Relaxed structures: PbSiCl6

Shear strain was applied to PbSiCl6 between [11-20] and [0001]. The strain is the decrease of the right angle between them, in hundredths of a radian. Indices refer to the conventional cell of the ordered crystal (P312). Only the atoms relaxed in the strained cells.

PbSiCl6 (P312), +0.75% shear strain between [11-20] and [0001], relaxed in PBE+D3(BJ) (Quantum ESPRESSO):
{"group": "C2", "cell": {"a": 6.79, "b": 11.761, "c": 5.97, "beta": 90.43}, "sites": [["Cl", "4c", 0.1279, 0.5316, 0.2217], ["Cl", "4c", 0.1405, 0.7974, 0.2219], ["Cl", "4c", 0.2355, 0.171, 0.2212], ["Pb", "2a", 0, 0.9999, 0], ["Si", "2a", 0, 0.6667, 0]]}

PbSiCl6 (P312), +1.5% shear strain between [11-20] and [0001], relaxed in PBE+D3(BJ) (Quantum ESPRESSO):
{"group": "C2", "cell": {"a": 6.79, "b": 11.761, "c": 5.97, "beta": 90.86}, "sites": [["Cl", "4c", 0.1292, 0.5316, 0.2218], ["Cl", "4c", 0.1417, 0.7975, 0.2222], ["Cl", "4c", 0.2369, 0.171, 0.2208], ["Pb", "2a", 0, 0.9998, 0], ["Si", "2a", 0, 0.6667, 0]]}

PbSiCl6 (P312), +2.25% shear strain between [11-20] and [0001], relaxed in PBE+D3(BJ) (Quantum ESPRESSO):
{"group": "C2", "cell": {"a": 6.791, "b": 11.761, "c": 5.97, "beta": 91.29}, "sites": [["Cl", "4c", 0.1306, 0.5316, 0.2219], ["Cl", "4c", 0.143, 0.7975, 0.2224], ["Cl", "4c", 0.2382, 0.1711, 0.2205], ["Pb", "2a", 0, 0.9998, 0], ["Si", "2a", 0, 0.6667, 0]]}
